Magnetic moments of Co2NiB (Pnma)

The starting structure is that of Fe2NiB (Pnma), with Fe replaced by Co.

VASP relaxed the atoms and the lattice in PBE, with PBE PAW potentials (B, Co, Ni_pv), a 520 eV cutoff, Gaussian smearing of 0.1 eV and 5×4×6 k-points along the computed cell's own vectors. The spins are collinear and spin–orbit coupling is left out, so no moment has an orbital part. An atom's moment is the part within a sphere round it, so the atoms' moments needn't add up to the cell's. In a test, such moments on V to Ni lay typically 0.2 to 0.4 μB from measured ordered moments. In a test, a search of spin orders like the one below ended with antiparallel spins for three in four known antiferromagnets, and with parallel ones for seven in eight ferromagnets.

Computing times, on virtual CPUs of a shared server
Method | k-points | Work | Runs | Total CPU time
PBE (VASP) | 5×4×6 | 1 cell of 16 atoms, relaxed | 4 | 71 min
A total includes any relaxation, mostly from another method's geometry, and further runs for band edges, spin states, other properties or references, whose cells and meshes can differ.

The PBE formation energy is against the pure elements, each relaxed by the same method, and has no fitted corrections. In a test on known compounds, such values lay typically 0.05 eV per atom from measured enthalpies, and over 0.18 in one case of ten. It doesn't show whether the crystal is stable against other compounds.

Property | Method and value
Net spin moment of the 16-atom cell | PBE gives 10.23 μB
Formation energy | PBE gives −0.194 eV/atom
Volume | PBE gives 9.36 Å³ per atom

In PBE the state given has parallel spins, and no gap or one of under 0.1 eV. Its spins started with sizes of 2.5 μB on Co and 1.5 μB on Ni. The crystal was first relaxed from a start with parallel spins, and two other patterns of signs were then tried at that geometry. The first state is the one given. The nearest other had antiparallel spins that cancel, and lay 44 meV per atom of Co above it. An order that wasn't tried may lie lower. The relaxation kept the symmetry of the atoms and their starting spins. Any distortions of under 0.02 Å were then averaged out.

The crystal is orthorhombic, Pnma (No. 62), with a = 5.215 Å, b = 6.604 Å, c = 4.350 Å. These and the sites are of the conventional cell, and the computed one has 16 atoms.

Element | Site | Position | Spin moment in PBE (μB)
B | 4c | 0.3840, 1/4, 0.4358 | −0.06
Co | 8d | 0.1834, 0.0607, 0.1506 | 1.19
Ni | 4c | 0.0280, 1/4, 0.6311 | 0.29